Relaxed structures: MnS2

In MnS2, every S atom was replaced by O, Se or Te. Each began in the structure of MnS2, and the atoms and the lattice relaxed within its symmetry.

MnS2 (P-3m1), spin-polarized, relaxed in LDA (VASP) (doubtful):
{"group": "P-3m1", "cell": {"a": 3.184, "c": 5.086}, "sites": [["Mn", "1a", 0, 0, 0], ["S", "2d", "1/3", "2/3", 0.2611]]}

MnS2 (P-3m1), spin-polarized, relaxed in BEEF-vdW (VASP):
{"group": "P-3m1", "cell": {"a": 3.373, "c": 6.097}, "sites": [["Mn", "1a", 0, 0, 0], ["S", "2d", "1/3", "2/3", 0.2156]]}

MnO2 (P-3m1), spin-polarized, relaxed in r2SCAN+rVV10 (our DFT code):
{"group": "P-3m1", "cell": {"a": 2.847, "c": 4.436}, "sites": [["Mn", "1a", 0, 0, 0], ["O", "2d", "1/3", "2/3", 0.2139]]}

MnO2 (P-3m1), spin-polarized, relaxed in rVV10 (our DFT code):
{"group": "P-3m1", "cell": {"a": 2.894, "c": 4.427}, "sites": [["Mn", "1a", 0, 0, 0], ["O", "2d", "1/3", "2/3", 0.2168]]}

MnO2 (P-3m1), spin-polarized, relaxed in BEEF-vdW (VASP):
{"group": "P-3m1", "cell": {"a": 2.898, "c": 4.76}, "sites": [["Mn", "1a", 0, 0, 0], ["O", "2d", "1/3", "2/3", 0.2013]]}

MnSe2 (P-3m1), spin-polarized, relaxed in rVV10 (our DFT code):
{"group": "P-3m1", "cell": {"a": 3.578, "c": 5.715}, "sites": [["Mn", "1a", 0, 0, 0], ["Se", "2d", "1/3", "2/3", 0.2466]]}

MnSe2 (P-3m1), spin-polarized, relaxed in BEEF-vdW (VASP) (doubtful: it relaxed to a cell whose proportions differ from the given one's by over 8%):
{"group": "P-3m1", "cell": {"a": 3.555, "c": 6.477}, "sites": [["Mn", "1a", 0, 0, 0], ["Se", "2d", "1/3", "2/3", 0.2196]]}

MnTe2 (P-3m1), spin-polarized, relaxed in LDA (VASP) (doubtful):
{"group": "P-3m1", "cell": {"a": 3.648, "c": 5.881}, "sites": [["Mn", "1a", 0, 0, 0], ["Te", "2d", "1/3", "2/3", 0.2556]]}

MnTe2 (P-3m1), spin-polarized, relaxed in BEEF-vdW (VASP):
{"group": "P-3m1", "cell": {"a": 3.931, "c": 6.155}, "sites": [["Mn", "1a", 0, 0, 0], ["Te", "2d", "1/3", "2/3", 0.2465]]}

MnSe2 (P-3m1), held on the lattice of MnS2, spin-polarized, relaxed in r2SCAN+rVV10 (our DFT code):
{"group": "P-3m1", "cell": {"a": 3.358, "c": 5.628}, "sites": [["Mn", "1a", 0, 0, 0], ["Se", "2d", "1/3", "2/3", 0.2603]]}

MnSe2 (P-3m1), held on the lattice of MnS2, spin-polarized, relaxed in rVV10 (our DFT code):
{"group": "P-3m1", "cell": {"a": 3.386, "c": 5.467}, "sites": [["Mn", "1a", 0, 0, 0], ["Se", "2d", "1/3", "2/3", 0.2651]]}

MnSe2 (P-3m1), held on the lattice of MnS2, spin-polarized, relaxed in BEEF-vdW (VASP):
{"group": "P-3m1", "cell": {"a": 3.373, "c": 6.098}, "sites": [["Mn", "1a", 0, 0, 0], ["Se", "2d", "1/3", "2/3", 0.2441]]}
